Relaxed structures: SnO2

Biaxial strain was applied to SnO2 in the (001) plane. Positive strain is tensile. The atoms and the rest of the lattice relaxed, so that the only stress is the imposed one.

SnO2 (P42/mnm), relaxed in PBE+D3 (CP2K):
{"group": "P4_2/mnm", "cell": {"a": 4.819, "c": 3.271}, "sites": [["O", "4g", 0.1929, 0.1929, 0.5], ["Sn", "2a", 0, 0, 0]]}

SnO2 (P42/mnm), -1% biaxial strain in the (001) plane, relaxed in PBE+D3 (CP2K):
{"group": "P4_2/mnm", "cell": {"a": 4.77, "c": 3.294}, "sites": [["O", "4g", 0.193, 0.193, 0.5], ["Sn", "2a", 0, 0, 0]]}

SnO2 (P42/mnm), +1% biaxial strain in the (001) plane, relaxed in PBE+D3 (CP2K):
{"group": "P4_2/mnm", "cell": {"a": 4.867, "c": 3.251}, "sites": [["O", "4g", 0.1927, 0.1927, 0.5], ["Sn", "2a", 0, 0, 0]]}

SnO2 (P42/mnm), +2% biaxial strain in the (001) plane, relaxed in PBE+D3 (CP2K):
{"group": "P4_2/mnm", "cell": {"a": 4.915, "c": 3.233}, "sites": [["O", "4g", 0.1924, 0.1924, 0.5], ["Sn", "2a", 0, 0, 0]]}

SnO2 (P42/mnm), +2% biaxial strain in the (001) plane, other dimensions held, relaxed in PBEsol (VASP):
{"group": "P4_2/mnm", "cell": {"a": 4.869, "c": 3.217}, "sites": [["O", "4g", 0.1929, 0.1929, 0.5], ["Sn", "2a", 0, 0, 0]]}

SnO2 (P42/mnm), +2% biaxial strain in the (001) plane, other dimensions held, relaxed in PBE+D3 (CP2K):
{"group": "P4_2/mnm", "cell": {"a": 4.915, "c": 3.272}, "sites": [["O", "4g", 0.192, 0.192, 0.5], ["Sn", "2a", 0, 0, 0]]}
